Trigonal VNbS2Se2 from first principles

VNbS2Se2 was modelled from MoReS2Se2 (P3m1; itself made from MoS2 by substitution) by replacing Re by Nb, then replacing Mo by V.

Method
The geometry is from PBE+D3(BJ) (GPAW, 500 eV cutoff) under symmetry constraints. Single-point runs followed with r2SCAN+D3(BJ)-ATM (our DFT code).

Computing times, on virtual CPUs of a shared Intel Xeon (Granite Rapids) server
Method | k-points | One run
PBE+D3(BJ) (GPAW) | 12×12×3 | 3 min on 4 CPUs
r2SCAN+D3(BJ)-ATM (our DFT code) | 12×12×3 | not given
One run is the wall time to compute the 6-atom cell from scratch, at fixed geometry with those k-points, plus any analysis of its bands, orbitals and charges, which differs between methods.

The density of states is a broadened average over interpolated bands, and can be 20% or more from the value at the Fermi level itself. The formation energy's elemental references include the S8 molecule. Bulk VNbS2Se2 was computed with parallel spins. At its relaxed geometry under PBE+D3(BJ), one antiparallel start ends about 60 meV per magnetic atom higher, and no other order was tried.

Structure
The crystal is trigonal (P3m1). Its primitive cell in JSON:
{"lattice_angstrom": [[1.6475, -2.8536, 0.0], [-3.295, 0.0, 0.0], [0.0, 0.0, -12.091]], "species": ["S", "S", "Se", "Se", "V", "Nb"], "fractional": [[0.6667, 0.3333, 0.6278], [0.0, 0.0, 0.117], [0.0, 0.0, 0.389], [0.6667, 0.3333, 0.8788], [0.0, 0.0, 0.7431], [0.6667, 0.3333, 0.2443]]}

Properties
Method | Formation energy (eV/atom) | Spin moment per atom (μB) | Volume per atom (Å³) | Density of states at E_F (states/eV per atom)
PBE+D3(BJ) | −0.923 | 0.15 | 18.95 | 0.62
r2SCAN+D3(BJ)-ATM | n/a | 0.15 | n/a | 0.46

It has no band gap in PBE+D3(BJ), and the states at the Fermi level are mainly Nb d and V d.